Monoclinic SrPbHgO2ICl from first principles

This crystal was built from CaPbCdO2Cl2 (Cm) by replacing 50% of the Cl by I in an ordered pattern, then replacing Ca by Sr, then replacing Cd by Hg.

The geometry is from HSE06 (our DFT code, 420 eV cutoff) under symmetry constraints. Values from r2SCAN (our DFT code), the hybrid HISS+SOC (our DFT code) and the machine-learned potential MACE-MPA-0 follow a separate relaxation.

Computing times, on virtual CPUs of a shared AMD EPYC server
Method | k-points | One run
HSE06 (our DFT code) | 4×4×4 | 99 s on 2 CPUs
r2SCAN (our DFT code) | 7×7×7 | 3.1 min on 1 CPU
mBJ (VASP) | 7×7×7 | not given
MGGAC (VASP) | 7×7×7 | not given
HISS+SOC (our DFT code) | 4×4×4 | 3.9 min on 8 CPUs
MACE-MPA-0 | n/a | under 1 s on 1 CPU
One run is the wall time to compute the 7-atom cell from scratch, at fixed geometry with those k-points, plus any analysis of its bands, orbitals and charges, which differs between methods. Semilocal runs correct the energies, forces and stresses of HSE06 (our DFT code) and HISS+SOC (our DFT code) for a coarse k-mesh, and a single run's time leaves them out.

The formation energy's elemental references include the I2 molecule. HISS is a doubly range-separated hybrid on PBE, with exact exchange only at middle range. The HSE06 k-mesh is coarse, which can put its gap about 0.05 eV off.

data_SrPbHgO2ICl
_symmetry_space_group_name_H-M 'Cm'
_symmetry_Int_Tables_number 8
_cell_length_a 11.964
_cell_length_b 4.056
_cell_length_c 8.636
_cell_angle_alpha 90
_cell_angle_beta 122.45
_cell_angle_gamma 90
loop_
_atom_site_label
_atom_site_fract_x
_atom_site_fract_y
_atom_site_fract_z
O1 0.9876 0 0.3034
O2 0.6116 0 0.1779
I1 0.3956 0 0.6271
Cl1 0.2636 0 0.9399
Sr1 0.9778 0 0.0081
Hg1 0.7992 0 0.2401
Pb1 0.6067 0 0.4421

Sr has 2 Cl at 3.07, 2 I at 3.53 and 3 O at 2.49 to 2.51 Å; Pb has 3 O at 2.31 to 2.40 Å.

At 0 K, HSE06 finds no imaginary vibration at the zone centre.

Property | HSE06 | r2SCAN | HISS+SOC | MACE-MPA-0
Band gap (eV) | 3.51 | 2.89 | 3.40 | n/a
Formation energy (eV/atom) | −1.476 | −1.629 | n/a | −1.538
Volume per atom (Å³) | 25.26 | 24.88 | 24.76 | 26.32
Bulk modulus (GPa) | n/a | n/a | n/a | 22
Harmonic-mean electron mass (m_e) | n/a | 1.191 | 0.722 | n/a
Shear modulus (GPa) | n/a | n/a | n/a | 9

In HSE06 the gap is indirect.